Relaxed structures: CaZnPH

In CaZnPH, a fraction x of the P atoms was replaced by As. Every composition used one cell of 16 atoms with 4 of these sites, and the atoms and the lattice relaxed.

CaZnPH (Cmc21), relaxed in r2SCAN (VASP):
{"group": "Cmc2_1", "cell": {"a": 4.003, "b": 6.93, "c": 9.599}, "sites": [["Ca", "4a", 0, 0.3334, 0.4991], ["H", "4a", 0, 0.0001, 0.9298], ["P", "4a", 0, 0.3331, 0.1861], ["Zn", "4a", 0, 0.0004, 0.754]]}

CaZnPH (Cmc21), relaxed in PBEsol (GPAW):
{"group": "Cmc2_1", "cell": {"a": 3.975, "b": 6.881, "c": 9.448}, "sites": [["Ca", "4a", 0, 0.3333, 0.4984], ["H", "4a", 0, 0.0001, 0.9324], ["P", "4a", 0, 0.3333, 0.1847], ["Zn", "4a", 0, 0, 0.7535]]}

Ca4Zn4AsP3H4 (Cm), relaxed in PBEsol (GPAW):
{"group": "Cm", "cell": {"a": 20.194, "b": 4.003, "c": 6.933, "beta": 110.06}, "sites": [["As", "2a", 0.3415, 0.5, 0.1741], ["Ca", "2a", 0.0001, 0, 0.3333], ["Ca", "2a", 0.2476, 0, 0.9115], ["Ca", "2a", 0.2483, 0.5, 0.4174], ["Ca", "2a", 0.4998, 0, 0.8336], ["H", "2a", 0.2152, 0.5, 0.7141], ["H", "2a", 0.2155, 0, 0.2166], ["H", "2a", 0.4669, 0.5, 0.9634], ["H", "2a", 0.4675, 0, 0.4709], ["P", "2a", 0.0921, 0.5, 0.2587], ["P", "2a", 0.0924, 0, 0.7593], ["P", "2a", 0.342, 0, 0.676], ["Zn", "2a", 0.1259, 0.5, 0.6258], ["Zn", "2a", 0.1266, 0, 0.1267], ["Zn", "2a", 0.378, 0.5, 0.8699], ["Zn", "2a", 0.3787, 0, 0.3867]]}

Ca2Zn2AsPH2 (Cm), relaxed in PBEsol (GPAW):
{"group": "Cm", "cell": {"a": 20.281, "b": 4.03, "c": 6.984, "beta": 110.13}, "sites": [["As", "2a", 0.1588, 0, 0.4915], ["As", "2a", 0.4084, 0.5, 0.5761], ["Ca", "2a", 0.0008, 0, 0.3314], ["Ca", "2a", 0.0018, 0.5, 0.8384], ["Ca", "2a", 0.2512, 0, 0.9198], ["Ca", "2a", 0.2513, 0.5, 0.4149], ["H", "2a", 0.0332, 0.5, 0.5356], ["H", "2a", 0.0341, 0, 0.032], ["H", "2a", 0.2835, 0, 0.2789], ["H", "2a", 0.2838, 0.5, 0.7889], ["P", "2a", 0.1578, 0.5, 0.9914], ["P", "2a", 0.4083, 0, 0.0743], ["Zn", "2a", 0.1216, 0.5, 0.6294], ["Zn", "2a", 0.1228, 0, 0.115], ["Zn", "2a", 0.3722, 0, 0.364], ["Zn", "2a", 0.3722, 0.5, 0.8805]]}

Ca4Zn4As3PH4 (Cm), relaxed in PBEsol (GPAW):
{"group": "Cm", "cell": {"a": 20.361, "b": 4.061, "c": 7.032, "beta": 110.19}, "sites": [["As", "2a", 0.1587, 0.5, 0.9917], ["As", "2a", 0.1591, 0, 0.4927], ["As", "2a", 0.4088, 0.5, 0.5761], ["Ca", "2a", 0.0004, 0, 0.3311], ["Ca", "2a", 0.0009, 0.5, 0.8372], ["Ca", "2a", 0.2523, 0.5, 0.4189], ["Ca", "2a", 0.2529, 0, 0.9192], ["H", "2a", 0.0323, 0.5, 0.5308], ["H", "2a", 0.0327, 0, 0.034], ["H", "2a", 0.2843, 0, 0.2808], ["H", "2a", 0.2848, 0.5, 0.7886], ["P", "2a", 0.4082, 0, 0.0744], ["Zn", "2a", 0.1202, 0.5, 0.6199], ["Zn", "2a", 0.1209, 0, 0.1211], ["Zn", "2a", 0.3725, 0, 0.3645], ["Zn", "2a", 0.3731, 0.5, 0.881]]}

CaZnAsH (Cmc21), relaxed in r2SCAN (VASP):
{"group": "Cmc2_1", "cell": {"a": 4.12, "b": 7.131, "c": 9.737}, "sites": [["As", "4a", 0, 0.3328, 0.1835], ["Ca", "4a", 0, 0.3335, 0.4973], ["H", "4a", 0, 0.0003, 0.9303], ["Zn", "4a", 0, 0.0008, 0.7579]]}

CaZnAsH (Cmc21), relaxed in PBEsol (GPAW):
{"group": "Cmc2_1", "cell": {"a": 4.091, "b": 7.079, "c": 9.59}, "sites": [["As", "4a", 0, 0.1667, 0.6819], ["Ca", "4a", 0, 0.1667, 0.9962], ["H", "4a", 0, 0.4999, 0.4332], ["Zn", "4a", 0, 0.5, 0.2577]]}
